Relaxed structures: TiRuGe

In TiRuGe, every Ti atom was replaced by Si or Ta. Each began in the structure of TiRuGe, and the atoms and the lattice relaxed within its symmetry.

TiRuGe (P4/nmm), relaxed in PBE (GPAW):
{"group": "P4/nmm", "origin": 2, "cell": {"a": 4.001, "c": 6.112}, "sites": [["Ge", "2c", 0.25, 0.25, 0.7332], ["Ru", "2a", 0.25, 0.75, 0], ["Ti", "2c", 0.25, 0.25, 0.2866]]}

TiRuGe (P4/nmm), relaxed in r2SCAN (our DFT code):
{"group": "P4/nmm", "origin": 2, "cell": {"a": 4.001, "c": 6.041}, "sites": [["Ge", "2c", 0.25, 0.25, 0.735], ["Ru", "2a", 0.25, 0.75, 0], ["Ti", "2c", 0.25, 0.25, 0.2835]]}

TaRuGe (P4/nmm), relaxed in PBEsol (our DFT code):
{"group": "P4/nmm", "origin": 2, "cell": {"a": 3.853, "c": 6.311}, "sites": [["Ge", "2c", 0.25, 0.25, 0.7312], ["Ru", "2a", 0.25, 0.75, 0], ["Ta", "2c", 0.25, 0.25, 0.3108]]}

TaRuGe (P4/nmm), relaxed in PBE (GPAW):
{"group": "P4/nmm", "origin": 2, "cell": {"a": 3.905, "c": 6.361}, "sites": [["Ge", "2c", 0.25, 0.25, 0.7304], ["Ru", "2a", 0.25, 0.75, 0], ["Ta", "2c", 0.25, 0.25, 0.3089]]}

TaRuGe (P4/nmm), relaxed in r2SCAN (our DFT code):
{"group": "P4/nmm", "origin": 2, "cell": {"a": 3.897, "c": 6.283}, "sites": [["Ge", "2c", 0.25, 0.25, 0.7304], ["Ru", "2a", 0.25, 0.75, 0], ["Ta", "2c", 0.25, 0.25, 0.3065]]}
